Relaxed structures: ZnTiO3

In ZnTiO3, every Ti atom was replaced by Si, Ge or Hf. Each began in the structure of ZnTiO3, and the atoms and the lattice relaxed within its symmetry.

ZnTiO3 (R-3), relaxed in LAK (VASP):
{"group": "R-3", "cell": {"a": 5.129, "c": 14.035}, "sites": [["O", "18f", 0.017, 0.6459, 0.9213], ["Ti", "6c", 0, 0, 0.3531], ["Zn", "6c", 0, 0, 0.1384]]}

ZnSiO3 (R-3), relaxed in r2SCAN (our DFT code):
{"group": "R-3", "cell": {"a": 4.748, "c": 13.774}, "sites": [["O", "18f", 0.0091, 0.3816, 0.9281], ["Si", "6c", 0, 0, 0.3397], ["Zn", "6c", 0, 0, 0.132]]}

ZnSiO3 (R-3), relaxed in LAK (VASP):
{"group": "R-3", "cell": {"a": 4.774, "c": 13.922}, "sites": [["O", "18f", 0.009, 0.3826, 0.9288], ["Si", "6c", 0, 0, 0.34], ["Zn", "6c", 0, 0, 0.1322]]}

ZnGeO3 (R-3), relaxed in LAK (VASP):
{"group": "R-3", "cell": {"a": 5.026, "c": 14.012}, "sites": [["Ge", "6c", 0, 0, 0.3438], ["O", "18f", 0.0158, 0.3773, 0.924], ["Zn", "6c", 0, 0, 0.1313]]}

ZnHfO3 (R-3), relaxed in LAK (VASP):
{"group": "R-3", "cell": {"a": 5.363, "c": 14.194}, "sites": [["Hf", "6c", 0, 0, 0.3536], ["O", "18f", 0.0086, 0.3077, 0.2529], ["Zn", "6c", 0, 0, 0.1369]]}

ZnGeO3 (R-3), held on the lattice of ZnTiO3, relaxed in r2SCAN (our DFT code):
{"group": "R-3", "cell": {"a": 5.071, "c": 13.874}, "sites": [["Ge", "6c", 0, 0, 0.3433], ["O", "18f", 0.0148, 0.6379, 0.9243], ["Zn", "6c", 0, 0, 0.1293]]}

ZnGeO3 (R-3), held on the lattice of ZnTiO3, relaxed in PBEsol (our DFT code):
{"group": "R-3", "cell": {"a": 5.061, "c": 13.822}, "sites": [["Ge", "6c", 0, 0, 0.3437], ["O", "18f", 0.0158, 0.6388, 0.9234], ["Zn", "6c", 0, 0, 0.1296]]}

ZnGeO3 (R-3), held on the lattice of ZnTiO3, relaxed in LAK (VASP):
{"group": "R-3", "cell": {"a": 5.129, "c": 14.037}, "sites": [["Ge", "6c", 0, 0, 0.3436], ["O", "18f", 0.0155, 0.3771, 0.9246], ["Zn", "6c", 0, 0, 0.1285]]}
